Relaxed structures: In3N2P

Shear strain was applied to In3N2P between [001] and [010]. The strain is the decrease of the right angle between them, in hundredths of a radian. Indices refer to the conventional cell of the ordered crystal (Cm). Only the atoms relaxed in the strained cells.

In3N2P (Cm), relaxed in PBE (Quantum ESPRESSO):
{"group": "Cm", "cell": {"a": 14.004, "b": 3.773, "c": 9.02, "beta": 105.99}, "sites": [["In", "2a", 0.0644, 0, 0.6338], ["In", "2a", 0.1005, 0, 0.2416], ["In", "2a", 0.2268, 0.5, 0.9134], ["In", "2a", 0.265, 0.5, 0.5637], ["In", "2a", 0.3994, 0, 0.2559], ["In", "2a", 0.4511, 0, 0.8848], ["N", "2a", 0.018, 0.5, 0.1463], ["N", "2a", 0.0731, 0.5, 0.7643], ["N", "2a", 0.1754, 0, 0.499], ["N", "2a", 0.3552, 0.5, 0.8137], ["P", "2a", 0.2281, 0, 0.0889], ["P", "2a", 0.4029, 0.5, 0.4346]]}

In3N2P (Cm), relaxed in MS2 (VASP):
{"group": "Cm", "cell": {"a": 13.885, "b": 3.742, "c": 8.945, "beta": 106.14}, "sites": [["In", "2a", 0.0643, 0, 0.6346], ["In", "2a", 0.1004, 0, 0.2423], ["In", "2a", 0.2271, 0.5, 0.9129], ["In", "2a", 0.2641, 0.5, 0.5644], ["In", "2a", 0.4006, 0, 0.2553], ["In", "2a", 0.4512, 0, 0.8843], ["N", "2a", 0.019, 0.5, 0.1449], ["N", "2a", 0.0727, 0.5, 0.7646], ["N", "2a", 0.1748, 0, 0.4992], ["N", "2a", 0.3558, 0.5, 0.8138], ["P", "2a", 0.2279, 0, 0.0891], ["P", "2a", 0.4022, 0.5, 0.4346]]}

In3N2P (Cm), +1.8% shear strain between [001] and [010], relaxed in PBE (Quantum ESPRESSO):
12
Lattice="-0.034 -3.773 0 -1.9099 1.8692 -6.7317 9.0202 0.0812 0.0024" pbc="T T T"
In 6.243 0.061 -6.071
P 2.351 -1.896 -5.424
In 0.77 0.004 -5.377
N 5.954 -1.824 -4.779
In 4.046 -1.833 -3.567
In 7.348 -1.831 -3.051
P -0.077 -0.037 -3.071
N 3.824 0.05 -2.36
In 1.791 0.03 -1.353
N 6.596 -1.834 -0.982
In 5.468 0.063 -0.866
N 1.233 -1.862 -0.242

In3N2P (Cm), +3.6% shear strain between [001] and [010], relaxed in PBE (Quantum ESPRESSO):
12
Lattice="-0.0679 -3.773 0 -1.8929 1.8519 -6.7317 9.0202 0.1623 0.0024" pbc="T T T"
In 6.242 0.123 -6.07
P 2.336 -1.906 -5.425
In 0.77 0.006 -5.377
N 5.937 -1.761 -4.778
In 4.028 -1.778 -3.567
In 7.331 -1.776 -3.051
P -0.075 -0.075 -3.072
N 3.823 0.101 -2.36
In 1.791 0.059 -1.353
N 6.58 -1.78 -0.983
In 5.468 0.126 -0.867
N 1.215 -1.837 -0.241

In3N2P (Cm), +5.4% shear strain between [001] and [010], relaxed in PBE (Quantum ESPRESSO):
12
Lattice="-0.1019 -3.773 0 -1.8759 1.8345 -6.7317 9.0202 0.2435 0.0024" pbc="T T T"
In 6.24 0.184 -6.068
P 2.323 -1.915 -5.427
In 0.771 0.01 -5.378
N 5.919 -1.699 -4.777
In 4.009 -1.725 -3.568
In 7.315 -1.719 -3.051
P -0.071 -0.111 -3.072
N 3.821 0.151 -2.36
In 1.789 0.089 -1.353
N 6.564 -1.727 -0.984
In 5.468 0.189 -0.868
N 1.196 -1.812 -0.239

In3N2P (Cm), +5.4% shear strain between [001] and [010], relaxed in MS2 (VASP):
12
Lattice="-0.1011 -3.743 -0.0001 -1.8685 1.8199 -6.6723 8.9464 0.2415 0.0129" pbc="T T T"
In 6.178 0.174 -6.005
P 2.299 -1.891 -5.367
In 0.747 0.021 -5.344
N 5.862 -1.691 -4.734
In 3.98 -1.717 -3.517
In 7.248 -1.695 -3.018
P -0.071 -0.102 -3.042
N 3.791 0.147 -2.326
In 1.781 0.081 -1.334
N 6.513 -1.717 -0.961
In 5.432 0.184 -0.855
N 1.169 -1.799 -0.248
